Trigonal BiInSb2S6 from first principles

This crystal was modelled from BiInSb2Te6 (R3m; itself made from BiSb3Te6 by substitution) by replacing Te by S.

Structure relaxed by r2SCAN+D3(BJ) in our DFT code. Also run on that structure: the hybrid HSE06+D3(BJ) (VASP). Relaxed separately: rVV10 (our DFT code).

Computing times, on virtual CPUs of a shared AMD EPYC server
Method | k-points | One run
r2SCAN+D3(BJ) (our DFT code) | 7×7×7 | 2.1 min on 1 CPU
rVV10 (our DFT code) | 7×7×7 | 79 s on 1 CPU
HSE06+D3(BJ) (VASP) | 4×4×4 | not given
One run is the wall time to compute the 10-atom cell from scratch, at fixed geometry with those k-points, plus any analysis of its bands, orbitals and charges, which differs between methods.

Spin-orbit coupling is left out of the properties listed below, though the crystal holds Bi and Sb. The formation energy's elemental references include the S8 molecule.

data_BiInSb2S6
_symmetry_space_group_name_H-M 'R3m'
_symmetry_Int_Tables_number 160
_cell_length_a 3.901
_cell_length_b 3.901
_cell_length_c 55.158
_cell_angle_alpha 90
_cell_angle_beta 90
_cell_angle_gamma 120
loop_
_atom_site_label
_atom_site_fract_x
_atom_site_fract_y
_atom_site_fract_z
In1 0 0 0.3009
Sb1 0 0 0.6978
Sb2 0 0 0.7997
S1 0 0 0.6129
S2 0 0 0.1073
S3 0 0 0.894
S4 0 0 0.3897
S5 0 0 0.9985
S6 0 0 0.4988
Bi1 0 0 0.2003

Property | r2SCAN+D3(BJ) | HSE06+D3(BJ) | rVV10
Band gap (eV) | 0.89 | 1.15 | 0.51
Formation energy (eV/atom) | −0.482 | n/a | −0.464
Volume per atom (Å³) | 24.23 | n/a | 25.05
Harmonic-mean electron mass (m_e) | 0.243 | n/a | 0.212
Harmonic-mean hole mass (m_e) | 1.51 | n/a | 0.83
Highest TO phonon at Γ (cm⁻¹) | 289 | n/a | 267

In r2SCAN+D3(BJ) the gap is direct; the valence edge is mainly S p; the conduction edge is mainly Sb p and Bi p.

At 0 K, r2SCAN+D3(BJ) finds no imaginary vibration at the zone centre.